Relaxed structures: Ga2Al4N3P3

In Ga2Al4N3P3, one P atom in 12 (next to 4 Ga) was replaced by Sn or Te. All runs used one cell of 48 atoms, in which the atoms and the lattice relaxed.

Ga2Al4N3P3 (P3m1), relaxed in r2SCAN+rVV10:
{"group": "P3m1", "cell": {"a": 3.492, "c": 17.103}, "sites": [["Al", "1b", "1/3", "2/3", 0.6504], ["Al", "1b", "1/3", "2/3", 0.985], ["Al", "1c", "2/3", "1/3", 0.5142], ["Al", "1c", "2/3", "1/3", 0.7887], ["Ga", "1b", "1/3", "2/3", 0.3732], ["Ga", "1c", "2/3", "1/3", 0.1785], ["N", "1b", "1/3", "2/3", 0.5417], ["N", "1c", "2/3", "1/3", 0.4045], ["N", "1c", "2/3", "1/3", 0.6783], ["P", "1b", "1/3", "2/3", 0.2352], ["P", "1b", "1/3", "2/3", 0.8475], ["P", "1c", "2/3", "1/3", 0.0426]]}

Sn substituting for P (next to 4 Ga) in Ga2Al4N3P3 (P3m1), 1 in 12, relaxed in r2SCAN:
{"group": "P3m1", "cell": {"a": 6.997, "c": 17.368}, "sites": [["Al", "1a", 0, 0, 0.6503], ["Al", "1a", 0, 0, 0.9834], ["Al", "1c", "2/3", "1/3", 0.5155], ["Al", "1c", "2/3", "1/3", 0.7873], ["Al", "3d", 0.1656, 0.3311, 0.7875], ["Al", "3d", 0.1693, 0.3386, 0.5181], ["Al", "3d", 0.501, 0.0019, 0.6518], ["Al", "3d", 0.5033, 0.0067, 0.9802], ["Ga", "1a", 0, 0, 0.3868], ["Ga", "1c", "2/3", "1/3", 0.1797], ["Ga", "3d", 0.004, 0.502, 0.3766], ["Ga", "3d", 0.176, 0.3519, 0.1685], ["N", "1a", 0, 0, 0.5425], ["N", "1c", "2/3", "1/3", 0.4062], ["N", "1c", "2/3", "1/3", 0.6789], ["N", "3d", 0.166, 0.332, 0.6785], ["N", "3d", 0.1706, 0.3411, 0.4101], ["N", "3d", 0.5006, 0.0011, 0.5446], ["P", "1a", 0, 0, 0.8473], ["P", "1c", "2/3", "1/3", 0.0432], ["P", "3d", 0.0031, 0.5015, 0.2353], ["P", "3d", 0.1692, 0.3384, 0.0361], ["P", "3d", 0.5001, 0.0001, 0.8448], ["Sn", "1a", 0, 0, 0.2422]]}

Sn substituting for P (next to 4 Ga) in Ga2Al4N3P3 (P3m1), 1 in 12, relaxed in PBEsol:
{"group": "P3m1", "cell": {"a": 6.977, "c": 17.387}, "sites": [["Al", "1a", 0, 0, 0.6501], ["Al", "1a", 0, 0, 0.9835], ["Al", "1c", "2/3", "1/3", 0.516], ["Al", "1c", "2/3", "1/3", 0.7864], ["Al", "3d", 0.1651, 0.3303, 0.7867], ["Al", "3d", 0.1694, 0.3387, 0.5186], ["Al", "3d", 0.501, 0.002, 0.6519], ["Al", "3d", 0.5047, 0.0093, 0.9796], ["Ga", "1a", 0, 0, 0.3881], ["Ga", "1c", "2/3", "1/3", 0.1812], ["Ga", "3d", 0.0038, 0.5019, 0.3771], ["Ga", "3d", 0.1756, 0.3512, 0.1679], ["N", "1a", 0, 0, 0.542], ["N", "1c", "2/3", "1/3", 0.4062], ["N", "1c", "2/3", "1/3", 0.6778], ["N", "3d", 0.1659, 0.3318, 0.6775], ["N", "3d", 0.1704, 0.3409, 0.4102], ["N", "3d", 0.5006, 0.0012, 0.5443], ["P", "1a", 0, 0, 0.8478], ["P", "1c", "2/3", "1/3", 0.0452], ["P", "3d", 0, 0.5, 0.8446], ["P", "3d", 0.0045, 0.5023, 0.2362], ["P", "3d", 0.1699, 0.3398, 0.0361], ["Sn", "1a", 0, 0, 0.2434]]}

Sn substituting for P (next to 4 Ga) in Ga2Al4N3P3 (P3m1), 1 in 12, relaxed in r2SCAN+rVV10:
{"group": "P3m1", "cell": {"a": 6.98, "c": 17.345}, "sites": [["Al", "1a", 0, 0, 0.6502], ["Al", "1a", 0, 0, 0.9834], ["Al", "1c", "2/3", "1/3", 0.5154], ["Al", "1c", "2/3", "1/3", 0.7872], ["Al", "3d", 0.1655, 0.3311, 0.7874], ["Al", "3d", 0.1693, 0.3386, 0.518], ["Al", "3d", 0.501, 0.0019, 0.6517], ["Al", "3d", 0.5035, 0.007, 0.9802], ["Ga", "1a", 0, 0, 0.3869], ["Ga", "1c", "2/3", "1/3", 0.18], ["Ga", "3d", 0.0039, 0.502, 0.3765], ["Ga", "3d", 0.1759, 0.3518, 0.1685], ["N", "1a", 0, 0, 0.5423], ["N", "1c", "2/3", "1/3", 0.406], ["N", "1c", "2/3", "1/3", 0.6787], ["N", "3d", 0.166, 0.332, 0.6783], ["N", "3d", 0.1705, 0.3411, 0.41], ["N", "3d", 0.5006, 0.0012, 0.5445], ["P", "1a", 0, 0, 0.8474], ["P", "1c", "2/3", "1/3", 0.0437], ["P", "3d", 0.0032, 0.5016, 0.2356], ["P", "3d", 0.1692, 0.3384, 0.0364], ["P", "3d", 0.5, 0.0001, 0.845], ["Sn", "1a", 0, 0, 0.2425]]}

Te substituting for P (next to 4 Ga) in Ga2Al4N3P3 (P3m1), 1 in 12, relaxed in r2SCAN:
{"group": "P3m1", "cell": {"a": 7.059, "c": 17.169}, "sites": [["Al", "1a", 0, 0, 0.6486], ["Al", "1a", 0, 0, 0.9829], ["Al", "1c", "2/3", "1/3", 0.5162], ["Al", "1c", "2/3", "1/3", 0.787], ["Al", "3d", 0.1653, 0.3306, 0.7858], ["Al", "3d", 0.172, 0.3441, 0.5194], ["Al", "3d", 0.5014, 0.0027, 0.6519], ["Al", "3d", 0.5019, 0.0038, 0.9809], ["Ga", "1a", 0, 0, 0.4005], ["Ga", "1c", "2/3", "1/3", 0.1778], ["Ga", "3d", 0.0013, 0.5006, 0.3772], ["Ga", "3d", 0.179, 0.3581, 0.1721], ["N", "1a", 0, 0, 0.5389], ["N", "1c", "2/3", "1/3", 0.4062], ["N", "1c", "2/3", "1/3", 0.6771], ["N", "3d", 0.0004, 0.5002, 0.5436], ["N", "3d", 0.1652, 0.3304, 0.6756], ["N", "3d", 0.1692, 0.3383, 0.4096], ["P", "1a", 0, 0, 0.8456], ["P", "1c", "2/3", "1/3", 0.0408], ["P", "3d", 0.0012, 0.5006, 0.8434], ["P", "3d", 0.1678, 0.3356, 0.0374], ["P", "3d", 0.5005, 0.0009, 0.235], ["Te", "1a", 0, 0, 0.2428]]}

Te substituting for P (next to 4 Ga) in Ga2Al4N3P3 (P3m1), 1 in 12, relaxed in PBEsol:
{"group": "P3m1", "cell": {"a": 7.045, "c": 17.159}, "sites": [["Al", "1a", 0, 0, 0.6484], ["Al", "1a", 0, 0, 0.983], ["Al", "1c", "2/3", "1/3", 0.5166], ["Al", "1c", "2/3", "1/3", 0.7864], ["Al", "3d", 0.165, 0.33, 0.7849], ["Al", "3d", 0.172, 0.344, 0.52], ["Al", "3d", 0.5015, 0.003, 0.652], ["Al", "3d", 0.5023, 0.0045, 0.9806], ["Ga", "1a", 0, 0, 0.4013], ["Ga", "1c", "2/3", "1/3", 0.1783], ["Ga", "3d", 0.0013, 0.5007, 0.3778], ["Ga", "3d", 0.1791, 0.3581, 0.1723], ["N", "1a", 0, 0, 0.5381], ["N", "1c", "2/3", "1/3", 0.4061], ["N", "1c", "2/3", "1/3", 0.6761], ["N", "3d", 0.1651, 0.3302, 0.6743], ["N", "3d", 0.1693, 0.3385, 0.4095], ["N", "3d", 0.5001, 0.0002, 0.5432], ["P", "1a", 0, 0, 0.8458], ["P", "1c", "2/3", "1/3", 0.0418], ["P", "3d", 0.0016, 0.5008, 0.8432], ["P", "3d", 0.1681, 0.3361, 0.0378], ["P", "3d", 0.5005, 0.0009, 0.2358], ["Te", "1a", 0, 0, 0.244]]}

Te substituting for P (next to 4 Ga) in Ga2Al4N3P3 (P3m1), 1 in 12, relaxed in r2SCAN+rVV10:
{"group": "P3m1", "cell": {"a": 7.041, "c": 17.143}, "sites": [["Al", "1a", 0, 0, 0.6485], ["Al", "1a", 0, 0, 0.9829], ["Al", "1c", "2/3", "1/3", 0.5161], ["Al", "1c", "2/3", "1/3", 0.7869], ["Al", "3d", 0.1653, 0.3306, 0.7856], ["Al", "3d", 0.172, 0.344, 0.5193], ["Al", "3d", 0.5014, 0.0027, 0.6519], ["Al", "3d", 0.5019, 0.0038, 0.981], ["Ga", "1a", 0, 0, 0.4004], ["Ga", "1c", "2/3", "1/3", 0.178], ["Ga", "3d", 0.0013, 0.5007, 0.3772], ["Ga", "3d", 0.179, 0.3579, 0.1723], ["N", "1a", 0, 0, 0.5386], ["N", "1c", "2/3", "1/3", 0.406], ["N", "1c", "2/3", "1/3", 0.6769], ["N", "3d", 0.0002, 0.5001, 0.5433], ["N", "3d", 0.1652, 0.3305, 0.6753], ["N", "3d", 0.1692, 0.3384, 0.4094], ["P", "1a", 0, 0, 0.8456], ["P", "1c", "2/3", "1/3", 0.0412], ["P", "3d", 0.0013, 0.5006, 0.8435], ["P", "3d", 0.1678, 0.3355, 0.0377], ["P", "3d", 0.5004, 0.0009, 0.2353], ["Te", "1a", 0, 0, 0.2433]]}
